Relaxed structures: Mg3ZnO4

Shear strain was applied to Mg3ZnO4 between [100] and [010]. The strain is the decrease of the right angle between them, in hundredths of a radian. Indices refer to the conventional cell of the ordered crystal (C2/m). On the cubic axes of the simpler crystal in which Mg and Zn aren't told apart, [010] is of the type <110> and [100] is of the type <332>. Only the atoms relaxed in the strained cells.

Mg3ZnO4 (C2/m), +2.25% shear strain between [100] and [010], relaxed in PBEsol (VASP):
{"group": "P-1", "cell": {"a": 2.991, "b": 5.141, "c": 5.174, "alpha": 99.62, "beta": 90.23, "gamma": 105.62}, "sites": [["Mg", "1b", 0, 0, 0.5], ["Mg", "2i", 0.2475, 0.4952, 0.2485], ["O", "2i", 0.1312, 0.2563, 0.872], ["O", "2i", 0.3734, 0.7482, 0.6206], ["Zn", "1d", 0.5, 0, 0]]}

Mg3ZnO4 (C2/m), +4.5% shear strain between [100] and [010], relaxed in PBEsol (VASP):
{"group": "P-1", "cell": {"a": 2.992, "b": 5.109, "c": 5.174, "alpha": 99.62, "beta": 90.45, "gamma": 104.43}, "sites": [["Mg", "1b", 0, 0, 0.5], ["Mg", "2i", 0.2475, 0.4953, 0.2485], ["O", "2i", 0.1343, 0.2565, 0.8719], ["O", "2i", 0.3725, 0.7481, 0.6205], ["Zn", "1d", 0.5, 0, 0]]}

Mg3ZnO4 (C2/m), +6.75% shear strain between [100] and [010], relaxed in PBEsol (VASP):
{"group": "P-1", "cell": {"a": 2.993, "b": 5.078, "c": 5.174, "alpha": 99.62, "beta": 90.68, "gamma": 103.23}, "sites": [["Mg", "1b", 0, 0, 0.5], ["Mg", "2i", 0.2476, 0.4954, 0.2485], ["O", "2i", 0.1375, 0.2568, 0.8719], ["O", "2i", 0.3717, 0.7479, 0.6204], ["Zn", "1d", 0.5, 0, 0]]}
